Relaxed structures: ZrSiC2

In ZrSiC2, every Zr atom was replaced by Ti or Hf. Each began in the structure of ZrSiC2, and the atoms and the lattice relaxed within its symmetry.

ZrSiC2 (P3m1), unstable to distortion according to a learned potential, relaxed in r2SCAN (VASP):
{"group": "P3m1", "cell": {"a": 3.316, "c": 16.804}, "sites": [["C", "1a", 0, 0, 0.2381], ["C", "1a", 0, 0, 0.5334], ["C", "1b", "1/3", "2/3", 0.385], ["C", "1b", "1/3", "2/3", 0.8673], ["C", "1c", "2/3", "1/3", 0.0512], ["C", "1c", "2/3", "1/3", 0.6802], ["Si", "1a", 0, 0, 0.3496], ["Si", "1a", 0, 0, 0.6472], ["Si", "1b", "1/3", "2/3", 0.4984], ["Zr", "1b", "1/3", "2/3", 0.9983], ["Zr", "1c", "2/3", "1/3", 0.1827], ["Zr", "1c", "2/3", "1/3", 0.8148]]}

ZrSiC2 (P3m1), unstable to distortion according to a learned potential, relaxed in PBEsol (Quantum ESPRESSO):
{"group": "P3m1", "cell": {"a": 3.295, "c": 16.741}, "sites": [["C", "1a", 0, 0, 0.2377], ["C", "1a", 0, 0, 0.5336], ["C", "1b", "1/3", "2/3", 0.3849], ["C", "1b", "1/3", "2/3", 0.8675], ["C", "1c", "2/3", "1/3", 0.0509], ["C", "1c", "2/3", "1/3", 0.6806], ["Si", "1a", 0, 0, 0.3498], ["Si", "1a", 0, 0, 0.648], ["Si", "1b", "1/3", "2/3", 0.4988], ["Zr", "1b", "1/3", "2/3", 0.9979], ["Zr", "1c", "2/3", "1/3", 0.1816], ["Zr", "1c", "2/3", "1/3", 0.8149]]}

TiSiC2 (P3m1), relaxed in r2SCAN (VASP):
{"group": "P3m1", "cell": {"a": 3.189, "c": 15.926}, "sites": [["C", "1a", 0, 0, 0.224], ["C", "1a", 0, 0, 0.5379], ["C", "1b", "1/3", "2/3", 0.3804], ["C", "1b", "1/3", "2/3", 0.87], ["C", "1c", "2/3", "1/3", 0.0446], ["C", "1c", "2/3", "1/3", 0.6936], ["Si", "1a", 0, 0, 0.3422], ["Si", "1a", 0, 0, 0.6579], ["Si", "1b", "1/3", "2/3", 0.5], ["Ti", "1b", "1/3", "2/3", 0.9976], ["Ti", "1c", "2/3", "1/3", 0.1735], ["Ti", "1c", "2/3", "1/3", 0.8245]]}

TiSiC2 (P3m1), relaxed in PBEsol (Quantum ESPRESSO):
{"group": "P3m1", "cell": {"a": 3.176, "c": 15.854}, "sites": [["C", "1a", 0, 0, 0.2231], ["C", "1a", 0, 0, 0.5382], ["C", "1b", "1/3", "2/3", 0.3802], ["C", "1b", "1/3", "2/3", 0.8702], ["C", "1c", "2/3", "1/3", 0.0439], ["C", "1c", "2/3", "1/3", 0.6946], ["Si", "1a", 0, 0, 0.3419], ["Si", "1a", 0, 0, 0.6589], ["Si", "1b", "1/3", "2/3", 0.5003], ["Ti", "1b", "1/3", "2/3", 0.9973], ["Ti", "1c", "2/3", "1/3", 0.1724], ["Ti", "1c", "2/3", "1/3", 0.8252]]}

HfSiC2 (P3m1), relaxed in r2SCAN (VASP):
{"group": "P3m1", "cell": {"a": 3.303, "c": 16.592}, "sites": [["C", "1a", 0, 0, 0.2348], ["C", "1a", 0, 0, 0.5343], ["C", "1b", "1/3", "2/3", 0.3838], ["C", "1b", "1/3", "2/3", 0.8679], ["C", "1c", "2/3", "1/3", 0.0499], ["C", "1c", "2/3", "1/3", 0.6833], ["Hf", "1b", "1/3", "2/3", 0.9984], ["Hf", "1c", "2/3", "1/3", 0.181], ["Hf", "1c", "2/3", "1/3", 0.8171], ["Si", "1a", 0, 0, 0.3477], ["Si", "1a", 0, 0, 0.6493], ["Si", "1b", "1/3", "2/3", 0.4986]]}

HfSiC2 (P3m1), relaxed in PBEsol (Quantum ESPRESSO):
{"group": "P3m1", "cell": {"a": 3.296, "c": 16.607}, "sites": [["C", "1a", 0, 0, 0.2357], ["C", "1a", 0, 0, 0.5341], ["C", "1b", "1/3", "2/3", 0.3842], ["C", "1b", "1/3", "2/3", 0.8678], ["C", "1c", "2/3", "1/3", 0.0501], ["C", "1c", "2/3", "1/3", 0.6825], ["Hf", "1b", "1/3", "2/3", 0.998], ["Hf", "1c", "2/3", "1/3", 0.1809], ["Hf", "1c", "2/3", "1/3", 0.8163], ["Si", "1a", 0, 0, 0.3486], ["Si", "1a", 0, 0, 0.6491], ["Si", "1b", "1/3", "2/3", 0.4989]]}

TiSiC2 (P3m1), held on the lattice of ZrSiC2, relaxed in r2SCAN (VASP):
{"group": "P3m1", "cell": {"a": 3.316, "c": 16.805}, "sites": [["C", "1a", 0, 0, 0.224], ["C", "1a", 0, 0, 0.5373], ["C", "1b", "1/3", "2/3", 0.3802], ["C", "1b", "1/3", "2/3", 0.8703], ["C", "1c", "2/3", "1/3", 0.0449], ["C", "1c", "2/3", "1/3", 0.6935], ["Si", "1a", 0, 0, 0.3417], ["Si", "1a", 0, 0, 0.6568], ["Si", "1b", "1/3", "2/3", 0.4993], ["Ti", "1b", "1/3", "2/3", 0.9983], ["Ti", "1c", "2/3", "1/3", 0.1746], ["Ti", "1c", "2/3", "1/3", 0.8253]]}

TiSiC2 (P3m1), held on the lattice of ZrSiC2, relaxed in PBEsol (Quantum ESPRESSO):
{"group": "P3m1", "cell": {"a": 3.295, "c": 16.741}, "sites": [["C", "1a", 0, 0, 0.2233], ["C", "1a", 0, 0, 0.5376], ["C", "1b", "1/3", "2/3", 0.38], ["C", "1b", "1/3", "2/3", 0.8706], ["C", "1c", "2/3", "1/3", 0.0444], ["C", "1c", "2/3", "1/3", 0.6945], ["Si", "1a", 0, 0, 0.3415], ["Si", "1a", 0, 0, 0.6577], ["Si", "1b", "1/3", "2/3", 0.4995], ["Ti", "1b", "1/3", "2/3", 0.998], ["Ti", "1c", "2/3", "1/3", 0.1735], ["Ti", "1c", "2/3", "1/3", 0.8257]]}
